Crystal record: Sr2HfIrO6 (C2/m)

The starting structure is a calculated one, made by putting other elements into a structure from the Materials Project or the Crystallography Open Database and relaxing it with the learned potential PET-OMat.

Method
We optimised the atoms and lattice with plane-wave r2SCAN in our DFT code, keeping the symmetry. We then ran PBEsol+SOC (VASP) on the result. For comparison we relaxed it with PBEsol (our DFT code).

Computing times, on virtual CPUs of a shared AMD EPYC server
Method | k-points | One run
r2SCAN (our DFT code) | 7×7×7 | 3.1 min on 1 CPU
PBEsol (our DFT code) | 7×7×7 | 2 min on 1 CPU
PBEsol+SOC (VASP) | 7×7×7 | not given
r2SCAN+D3(BJ) (our DFT code) | 7×7×7 | 80 s on 1 CPU
HSE06 (our DFT code) | 7×7×7 | 83 s on 12 CPUs
One run is the wall time to compute the 10-atom cell from scratch, at fixed geometry with those k-points, plus any analysis of its bands, orbitals and charges, which differs between methods.

r2SCAN tends to overstate a metal's moments. r2SCAN often misses the gap of magnetic compounds like this one. The density of states is a broadened average over interpolated bands, and can be 20% or more from the value at the Fermi level itself. The spins were started parallel, and another order may lie lower.

Structure
The crystal is monoclinic (C2/m). Its primitive cell in POSCAR format:
Sr2HfIrO6
1.0
4.9094 -2.8303 -0.0035
4.9094 2.8303 -0.0035
-3.3169 0 4.6593
O Sr Hf Ir
6 2 1 1
Direct
0.2539 0.2539 0.198
0.7461 0.7461 0.802
0.7759 0.283 0.2826
0.2241 0.717 0.7174
0.717 0.2241 0.7174
0.283 0.7759 0.2826
0.2487 0.2487 0.7451
0.7513 0.7513 0.2549
0 0 0
0.5 0.5 0.5

Stability
At 0 K, PBEsol finds no imaginary vibration at the zone centre, though the machine-learned potential MACE-MPA-0 finds it unstable, with imaginary vibration in a supercell of 80 atoms (down to 45i cm⁻¹).

Properties
Property | r2SCAN | PBEsol | PBEsol+SOC
Formation energy (eV/atom) | −2.744 | −2.572 | n/a
Spin moment per atom (μB) | 0.10 | 0.08 | 0.00
Volume per atom (Å³) | 12.94 | 12.76 | n/a
Bulk modulus (GPa) | 184 | 182 | n/a
Density of states at E_F (states/eV per atom) | 0.35 | 0.49 | 0.38
Shear modulus (GPa) | 52 | 50 | n/a

It has no band gap in r2SCAN, and the states at the Fermi level are mainly Ir d and O p.